Relaxed structures: AgCNS

Biaxial strain was applied to AgCNS in the (001) plane. Positive strain is tensile. The atoms and the rest of the lattice relaxed, so that the only stress is the imposed one.

AgCNS (Pnnm), relaxed in LDA (CP2K):
{"group": "Pnnm", "cell": {"a": 6.733, "b": 10.99, "c": 3.954}, "sites": [["Ag", "4g", 0.169, 0.1436, 0], ["C", "4g", 0.1471, 0.3722, 0.5], ["N", "4g", 0.2498, 0.4585, 0.5], ["S", "4g", 0.0128, 0.2474, 0.5]]}

AgCNS (Pnnm), -1.5% biaxial strain in the (001) plane, relaxed in HSE06 (our DFT code):
{"group": "Pnnm", "cell": {"a": 7.093, "b": 11.313, "c": 4.318}, "sites": [["Ag", "4g", 0.1902, 0.1561, 0], ["C", "4g", 0.1637, 0.3766, 0.5], ["N", "4g", 0.2454, 0.4652, 0.5], ["S", "4g", 0.0485, 0.2491, 0.5]]}

AgCNS (Pnnm), -1.5% biaxial strain in the (001) plane, relaxed in PBEsol (our DFT code):
{"group": "Pnnm", "cell": {"a": 6.783, "b": 11.059, "c": 4.151}, "sites": [["Ag", "4g", 0.1774, 0.1507, 0], ["C", "4g", 0.1557, 0.3738, 0.5], ["N", "4g", 0.2496, 0.4629, 0.5], ["S", "4g", 0.0293, 0.2457, 0.5]]}

AgCNS (Pnnm), -1.5% biaxial strain in the (001) plane, relaxed in r2SCAN (our DFT code):
{"group": "Pnnm", "cell": {"a": 6.842, "b": 11.087, "c": 4.243}, "sites": [["Ag", "4g", 0.1591, 0.145, 0], ["C", "4g", 0.1508, 0.3701, 0.5], ["N", "4g", 0.2493, 0.9555, 0], ["S", "4g", 0.0172, 0.2464, 0.5]]}

AgCNS (Pnnm), -1.5% biaxial strain in the (001) plane, relaxed in r2SCAN+D3(BJ)+SOC (our DFT code):
{"group": "Pnnm", "cell": {"a": 6.832, "b": 11.052, "c": 4.076}, "sites": [["Ag", "4g", 0.1533, 0.1394, 0], ["C", "4g", 0.1422, 0.3695, 0.5], ["N", "4g", 0.2466, 0.4531, 0.5], ["S", "4g", 0.0035, 0.2478, 0.5]]}

AgCNS (Pnnm), -1.5% biaxial strain in the (001) plane, relaxed in LDA (CP2K):
{"group": "Pnnm", "cell": {"a": 6.632, "b": 10.826, "c": 4.051}, "sites": [["Ag", "4g", 0.1599, 0.1438, 0], ["C", "4g", 0.1435, 0.3703, 0.5], ["N", "4g", 0.2498, 0.4569, 0.5], ["S", "4g", 0.0072, 0.2438, 0.5]]}

AgCNS (Pnnm), -0.75% biaxial strain in the (001) plane, relaxed in HSE06 (our DFT code):
{"group": "Pnnm", "cell": {"a": 7.147, "b": 11.4, "c": 4.293}, "sites": [["Ag", "4g", 0.197, 0.1577, 0], ["C", "4g", 0.1659, 0.3786, 0.5], ["N", "4g", 0.2444, 0.4675, 0.5], ["S", "4g", 0.0543, 0.2511, 0.5]]}

AgCNS (Pnnm), -0.75% biaxial strain in the (001) plane, relaxed in PBEsol (our DFT code):
{"group": "Pnnm", "cell": {"a": 6.835, "b": 11.143, "c": 4.119}, "sites": [["Ag", "4g", 0.1835, 0.1517, 0], ["C", "4g", 0.1581, 0.3754, 0.5], ["N", "4g", 0.249, 0.4647, 0.5], ["S", "4g", 0.0342, 0.2476, 0.5]]}

AgCNS (Pnnm), -0.75% biaxial strain in the (001) plane, relaxed in r2SCAN (our DFT code):
{"group": "Pnnm", "cell": {"a": 6.894, "b": 11.171, "c": 4.192}, "sites": [["Ag", "4g", 0.1635, 0.1446, 0], ["C", "4g", 0.1523, 0.371, 0.5], ["N", "4g", 0.2494, 0.9561, 0], ["S", "4g", 0.0197, 0.2481, 0.5]]}

AgCNS (Pnnm), -0.75% biaxial strain in the (001) plane, relaxed in r2SCAN+D3(BJ)+SOC (our DFT code):
{"group": "Pnnm", "cell": {"a": 6.884, "b": 11.136, "c": 4.025}, "sites": [["Ag", "4g", 0.1578, 0.1386, 0], ["C", "4g", 0.1437, 0.3699, 0.5], ["N", "4g", 0.2461, 0.4535, 0.5], ["S", "4g", 0.006, 0.249, 0.5]]}

AgCNS (Pnnm), -0.75% biaxial strain in the (001) plane, relaxed in LDA (CP2K):
{"group": "Pnnm", "cell": {"a": 6.682, "b": 10.908, "c": 4.001}, "sites": [["Ag", "4g", 0.1644, 0.1436, 0], ["C", "4g", 0.1453, 0.3712, 0.5], ["N", "4g", 0.2499, 0.4576, 0.5], ["S", "4g", 0.0098, 0.2456, 0.5]]}

AgCNS (Pnnm), +0.75% biaxial strain in the (001) plane, relaxed in HSE06 (our DFT code):
{"group": "Pnnm", "cell": {"a": 7.255, "b": 11.572, "c": 4.251}, "sites": [["Ag", "4g", 0.2119, 0.1619, 0], ["C", "4g", 0.1707, 0.3836, 0.5], ["N", "4g", 0.2423, 0.473, 0.5], ["S", "4g", 0.0671, 0.2557, 0.5]]}

AgCNS (Pnnm), +0.75% biaxial strain in the (001) plane, relaxed in PBEsol (our DFT code):
{"group": "Pnnm", "cell": {"a": 6.938, "b": 11.312, "c": 4.07}, "sites": [["Ag", "4g", 0.1971, 0.1551, 0], ["C", "4g", 0.1633, 0.3795, 0.5], ["N", "4g", 0.2472, 0.4695, 0.5], ["S", "4g", 0.0464, 0.2516, 0.5]]}

AgCNS (Pnnm), +0.75% biaxial strain in the (001) plane, relaxed in r2SCAN (our DFT code):
{"group": "Pnnm", "cell": {"a": 6.998, "b": 11.34, "c": 4.096}, "sites": [["Ag", "4g", 0.1733, 0.1443, 0], ["C", "4g", 0.1553, 0.3729, 0.5], ["N", "4g", 0.2498, 0.9576, 0], ["S", "4g", 0.0255, 0.2514, 0.5]]}

AgCNS (Pnnm), +0.75% biaxial strain in the (001) plane, relaxed in r2SCAN+D3(BJ)+SOC (our DFT code):
{"group": "Pnnm", "cell": {"a": 6.988, "b": 11.305, "c": 3.909}, "sites": [["Ag", "4g", 0.1655, 0.1377, 0], ["C", "4g", 0.1466, 0.3717, 0.5], ["N", "4g", 0.2472, 0.454, 0.5], ["S", "4g", 0.01, 0.2528, 0.5]]}

AgCNS (Pnnm), +0.75% biaxial strain in the (001) plane, relaxed in LDA (CP2K):
{"group": "Pnnm", "cell": {"a": 6.783, "b": 11.073, "c": 3.908}, "sites": [["Ag", "4g", 0.174, 0.1437, 0], ["C", "4g", 0.149, 0.3733, 0.5], ["N", "4g", 0.2496, 0.4594, 0.5], ["S", "4g", 0.0162, 0.2491, 0.5]]}

AgCNS (Pnnm), +1.5% biaxial strain in the (001) plane, relaxed in HSE06 (our DFT code):
{"group": "Pnnm", "cell": {"a": 7.309, "b": 11.658, "c": 4.236}, "sites": [["Ag", "4g", 0.2205, 0.1647, 0], ["C", "4g", 0.1735, 0.3866, 0.5], ["N", "4g", 0.2409, 0.4765, 0.5], ["S", "4g", 0.075, 0.2583, 0.5]]}

AgCNS (Pnnm), +1.5% biaxial strain in the (001) plane, relaxed in PBEsol (our DFT code):
{"group": "Pnnm", "cell": {"a": 6.989, "b": 11.396, "c": 4.046}, "sites": [["Ag", "4g", 0.2042, 0.1569, 0], ["C", "4g", 0.1656, 0.3817, 0.5], ["N", "4g", 0.246, 0.4721, 0.5], ["S", "4g", 0.0525, 0.2538, 0.5]]}

AgCNS (Pnnm), +1.5% biaxial strain in the (001) plane, relaxed in r2SCAN (our DFT code):
{"group": "Pnnm", "cell": {"a": 7.05, "b": 11.425, "c": 4.058}, "sites": [["Ag", "4g", 0.1791, 0.1447, 0], ["C", "4g", 0.157, 0.3741, 0.5], ["N", "4g", 0.2496, 0.4588, 0.5], ["S", "4g", 0.0295, 0.2528, 0.5]]}

AgCNS (Pnnm), +1.5% biaxial strain in the (001) plane, relaxed in r2SCAN+D3(BJ)+SOC (our DFT code):
{"group": "Pnnm", "cell": {"a": 7.041, "b": 11.389, "c": 3.867}, "sites": [["Ag", "4g", 0.1705, 0.1379, 0], ["C", "4g", 0.1484, 0.3725, 0.5], ["N", "4g", 0.2473, 0.4547, 0.5], ["S", "4g", 0.0134, 0.2542, 0.5]]}

AgCNS (Pnnm), +1.5% biaxial strain in the (001) plane, relaxed in LDA (CP2K):
{"group": "Pnnm", "cell": {"a": 6.834, "b": 11.155, "c": 3.865}, "sites": [["Ag", "4g", 0.1791, 0.144, 0], ["C", "4g", 0.151, 0.3744, 0.5], ["N", "4g", 0.2495, 0.4605, 0.5], ["S", "4g", 0.0196, 0.2508, 0.5]]}

AgCNS (Pnnm), +1.5% biaxial strain in the (001) plane, other dimensions held, relaxed in HSE06 (our DFT code):
{"group": "Pnnm", "cell": {"a": 7.309, "b": 11.658, "c": 4.271}, "sites": [["Ag", "4g", 0.223, 0.1665, 0], ["C", "4g", 0.1751, 0.3876, 0.5], ["N", "4g", 0.2409, 0.4779, 0.5], ["S", "4g", 0.079, 0.2585, 0.5]]}

AgCNS (Pnnm), +1.5% biaxial strain in the (001) plane, other dimensions held, relaxed in PBEsol (our DFT code):
{"group": "Pnnm", "cell": {"a": 6.989, "b": 11.396, "c": 4.09}, "sites": [["Ag", "4g", 0.2069, 0.1592, 0], ["C", "4g", 0.1678, 0.3828, 0.5], ["N", "4g", 0.246, 0.4738, 0.5], ["S", "4g", 0.0573, 0.2539, 0.5]]}

AgCNS (Pnnm), +1.5% biaxial strain in the (001) plane, other dimensions held, relaxed in r2SCAN (our DFT code):
{"group": "Pnnm", "cell": {"a": 7.05, "b": 11.425, "c": 4.141}, "sites": [["Ag", "4g", 0.1824, 0.1477, 0], ["C", "4g", 0.1601, 0.3747, 0.5], ["N", "4g", 0.2496, 0.4606, 0.5], ["S", "4g", 0.0361, 0.2519, 0.5]]}

AgCNS (Pnnm), +1.5% biaxial strain in the (001) plane, other dimensions held, relaxed in r2SCAN+D3(BJ)+SOC (our DFT code):
{"group": "Pnnm", "cell": {"a": 7.041, "b": 11.389, "c": 3.96}, "sites": [["Ag", "4g", 0.1737, 0.1409, 0], ["C", "4g", 0.152, 0.373, 0.5], ["N", "4g", 0.2485, 0.4563, 0.5], ["S", "4g", 0.02, 0.2533, 0.5]]}

AgCNS (Pnnm), +1.5% biaxial strain in the (001) plane, other dimensions held, relaxed in LDA (CP2K):
{"group": "Pnnm", "cell": {"a": 6.834, "b": 11.155, "c": 3.955}, "sites": [["Ag", "4g", 0.1828, 0.1473, 0], ["C", "4g", 0.1546, 0.3751, 0.5], ["N", "4g", 0.2494, 0.4627, 0.5], ["S", "4g", 0.027, 0.2498, 0.5]]}
